Crystal record: YTi2InC (P4/mmm)

This crystal was modelled from ScTi2InC (P4/mmm) by replacing Sc by Y.

Structure relaxed by r2SCAN in our DFT code. Relaxed separately: the hybrid HSE06 (our DFT code) and PBEsol (our DFT code).

Computing times, on virtual CPUs of a shared AMD EPYC server
Method | k-points | One run
r2SCAN (our DFT code) | 8×8×8 | 29 s on 1 CPU
PBEsol (our DFT code) | 8×8×8 | 21 s on 1 CPU
SCAN (VASP) | 8×8×8 | not given
HSE06 (our DFT code) | 7×7×7 | 44 s on 2 CPUs
RPA@r2SCAN (VASP) | n/a | not given
PBEsol+DMFT (w2dynamics) | 12×12×10 | not given
One run is the wall time to compute the 5-atom cell from scratch, at fixed geometry with those k-points, plus any analysis of its bands, orbitals and charges, which differs between methods. The RPA's time for a cell covers about twenty starts of its program, on the primitive cell and several k-meshes, which count as one run. DMFT's k-points and times are for primitive cells, which can have fewer atoms, and one run covers its bands and all the iterations of its loop.

The formation energy's elemental references include diamond-cubic C. HSE06 tends to make a metal's bands too wide and its moments too large, so a GGA is often nearer to measurement. The density of states is a broadened average over interpolated bands, and can be 20% or more from the value at the Fermi level itself.

data_YTi2InC
_symmetry_space_group_name_H-M 'P4/mmm'
_symmetry_Int_Tables_number 123
_cell_length_a 4.326
_cell_length_b 4.326
_cell_length_c 4.778
_cell_angle_alpha 90
_cell_angle_beta 90
_cell_angle_gamma 90
loop_
_atom_site_label
_atom_site_fract_x
_atom_site_fract_y
_atom_site_fract_z
C1 0 0 0.5
Y1 0 0 0
Ti1 0 0.5 0.5
In1 0.5 0.5 0

Property | r2SCAN | HSE06 | PBEsol
Formation energy (eV/atom) | −0.552 | −0.504 | −0.489
Volume per atom (Å³) | 17.88 | 17.63 | 17.39
Bulk modulus (GPa) | n/a | 127 | 124
Density of states at E_F (states/eV per atom) | 0.80 | 0.55 | 0.82
Shear modulus (GPa) | n/a | 91 | 86
Debye temperature from elasticity (K) | n/a | 499 | 482

It has no band gap in r2SCAN, and the states at the Fermi level are mainly Ti d. It has none in HSE06 either. Dynamical mean-field theory (PBEsol+DMFT in w2dynamics; U = 3.7 eV and J = 0.57 eV on Ti d) describes the paramagnet at 600 K. Such results depend on U and J. The paramagnet is a Fermi liquid. It has a mass enhancement of 1.3 and no large unscreened d moment.

At 0 K, r2SCAN finds no imaginary vibration at the zone centre, though the machine-learned potential PET-OMat-S finds it unstable, with imaginary vibration in a supercell of 40 atoms (down to 63i cm⁻¹). The RPA's numerical error is about 5 meV per atom in a crystal with a clear gap and 15 in one without, or at times three times that, so it doesn't resolve smaller differences. In RPA@r2SCAN (VASP), at the r2SCAN geometry, this crystal's formation energy from the elements is −0.489 eV/atom.